Hexagonal Cr2PBi from first principles

This crystal was derived from Cr2PAs (P-6m2; itself made from CrAs by substitution) by replacing As by Bi.

Method
PBE: plane-wave DFT (VASP), gave the structure
r2SCAN+rVV10: meta-GGA DFT (VASP), at the PBE geometry

Computing times, on virtual CPUs of a shared server
Method | k-points | One run
PBE (VASP) | 11×11×6 | 1.9 min on 1 CPU
r2SCAN+rVV10 (VASP) | 11×11×6 | 3.1 min on 1 CPU
One run is the wall time to compute the 4-atom cell from scratch, at fixed geometry with those k-points, plus any analysis of its bands, orbitals and charges, which differs between methods.

The cell's proportions changed by 30% as it relaxed. The density of states is a broadened average over interpolated bands, and can be 20% or more from the value at the Fermi level itself. The formation energy's elemental references include orthorhombic P. The Fermi velocity is from interpolated bands, which at times puts it 10 to 20% too low. Bulk Cr2PBi was computed with parallel spins. At its relaxed geometry under PBE, the lower of two antiparallel starts ends within 15 meV per magnetic atom, so the true order is left open.

Structure
data_Cr2PBi
_symmetry_space_group_name_H-M 'P-6m2'
_symmetry_Int_Tables_number 187
_cell_length_a 3.452
_cell_length_b 3.452
_cell_length_c 7.109
_cell_angle_alpha 90
_cell_angle_beta 90
_cell_angle_gamma 120
loop_
_atom_site_label
_atom_site_fract_x
_atom_site_fract_y
_atom_site_fract_z
P1 0 0 0
Cr1 0.6667 0.3333 0.1901
Bi1 0.3333 0.6667 0.5

Stability
In PBE it is unstable against its elements.

Properties
Formation energy (eV/atom): PBE gives 0.072
Spin moment per atom (μB): PBE gives 1.48, r2SCAN+rVV10 gives 1.65
Volume per atom (Å³): PBE gives 18.34
Density of states at E_F (states/eV per atom): PBE gives 0.54, r2SCAN+rVV10 gives 0.47
Mean Fermi velocity (10⁵ m/s): PBE gives 3.6, r2SCAN+rVV10 gives 4.1

It has no band gap in PBE, and the states at the Fermi level are mainly Cr d. The machine-learned potential MACE-MPA-0 has no result, as it relaxes the parent to another structure.